Relaxed structures: NbAu4

Films of NbAu4 were cut with (0001) or (10-11) faces. Each has the bulk's composition, and bare surfaces. Indices refer to the conventional cell of the ordered crystal (R-3m). On the cubic axes of the simpler crystal in which Nb and Au aren't told apart, (0001) is of the type {111} and (10-11) is of the type {733}. The in-plane lattice was held at the bulk's, and all atoms relaxed.

The (0001) surface of NbAu4 (R-3m), 11.9 Å film, relaxed in r2SCAN (VASP):
5
Lattice="2.9164 0 0 -1.4582 2.5257 0 0 0 22.4541" pbc="T T F"
Au 0 0 6.445
Au 0 1.684 8.895
Nb 1.458 0.842 11.227
Au 0 0 13.559
Au 0 1.684 16.009

The (0001) surface of NbAu4 (R-3m), 11.9 Å film, relaxed in PBEsol (VASP):
5
Lattice="2.8867 0 0 -1.4434 2.5 0 0 0 22.4541" pbc="T T F"
Au 0 0 6.506
Au 0 1.667 8.912
Nb 1.443 0.833 11.227
Au 0 0 13.542
Au 0 1.667 15.948

The (10-11) surface of NbAu4 (R-3m), 10.0 Å film, relaxed in r2SCAN (VASP):
20
Lattice="12.0737 -0.0048 0 -0.3511 2.8952 0 0 0 22.4537" pbc="T T F"
Au 2.173 0.264 6.345
Au 6.994 2.317 7.181
Nb 0.018 1.471 7.635
Au 4.867 0.59 7.856
Au 9.631 2.637 8.116
Au 2.489 1.771 8.914
Au 7.57 0.918 9.562
Nb 0.396 0.048 9.921
Au 4.92 2.065 10.441
Au 10.059 1.22 10.917
Au 2.714 0.329 11.536
Au 7.502 2.379 12.013
Nb 0.303 1.506 12.533
Au 5.203 0.631 12.892
Au 9.932 2.673 13.54
Au 2.791 1.807 14.338
Au 7.906 0.959 14.598
Nb 0.681 0.083 14.818
Au 5.428 2.127 15.272
Au 10.6 1.285 16.109

The (10-11) surface of NbAu4 (R-3m), 10.0 Å film, relaxed in PBEsol (VASP):
20
Lattice="11.9336 -0.0068 0 -0.3475 2.8657 0 0 0 22.4537" pbc="T T F"
Au 2.252 0.273 6.479
Au 6.939 2.295 7.184
Nb 0.035 1.458 7.663
Au 4.839 0.587 7.901
Au 9.523 2.609 8.208
Au 2.475 1.754 8.983
Au 7.446 0.903 9.55
Nb 0.385 0.047 9.96
Au 4.891 2.047 10.462
Au 9.9 1.201 10.912
Au 2.724 0.33 11.542
Au 7.386 2.35 11.991
Nb 0.306 1.491 12.493
Au 5.178 0.628 12.904
Au 9.802 2.643 13.47
Au 2.754 1.788 14.246
Au 7.785 0.944 14.552
Nb 0.656 0.08 14.79
Au 5.338 2.101 15.27
Au 10.373 1.258 15.975
